Relaxed structures: VRuCoGa

Films of VRuCoGa with (110) faces were cut to different thicknesses. Each has the bulk's composition, and bare surfaces. The in-plane lattice was held at the bulk's, and all atoms relaxed.

VRuCoGa (P4mm), spin-polarized, relaxed in PBEsol:
{"group": "P4mm", "cell": {"a": 2.958, "c": 5.676}, "sites": [["Co", "1b", 0.5, 0.5, 0.2418], ["Ga", "1a", 0, 0, 0.478], ["Ru", "1b", 0.5, 0.5, 0.7531], ["V", "1a", 0, 0, 0.0002]]}

The (110) surface of VRuCoGa (P4mm), 4.2 Å film, spin-polarized, relaxed in PBEsol:
8
Lattice="5.6759 0 0 0 4.1837 0 0 0 15.0909" pbc="T T F"
Ga 2.932 2.092 6.245
Ru 1.419 0 6.635
V 0.014 2.092 6.555
Co 4.302 0 6.729
Co 4.302 2.092 8.362
V 0.014 0 8.535
Ru 1.419 2.092 8.456
Ga 2.932 0 8.845

The (110) surface of VRuCoGa (P4mm), 6.3 Å film, spin-polarized, relaxed in PBEsol:
12
Lattice="5.6759 0 0 0 4.1837 0 0 0 17.1817" pbc="T T F"
Ga 2.954 2.092 6.231
V 0.032 2.092 6.526
Ru 1.423 0 6.623
Co 4.302 0 6.687
Ga 2.931 0 8.591
V 5.632 0 8.591
Ru 1.371 2.092 8.591
Co 4.318 2.092 8.591
Co 4.302 0 10.495
Ru 1.423 0 10.559
V 0.032 2.092 10.656
Ga 2.954 2.092 10.951

The (110) surface of VRuCoGa (P4mm), 8.4 Å film, spin-polarized, relaxed in PBEsol:
16
Lattice="5.6759 0 0 0 4.1837 0 0 0 19.2726" pbc="T T F"
Ga 2.945 2.092 6.23
V 0.047 2.092 6.495
Ru 1.436 0 6.651
Co 4.282 0 6.706
Co 4.325 2.092 8.491
V 5.648 0 8.553
Ru 1.37 2.092 8.581
Ga 2.956 0 8.667
Ga 2.956 2.092 10.605
Ru 1.37 0 10.691
V 5.648 2.092 10.719
Co 4.325 0 10.782
Ru 1.436 2.092 12.622
Co 4.282 2.092 12.566
V 0.047 0 12.777
Ga 2.945 0 13.042
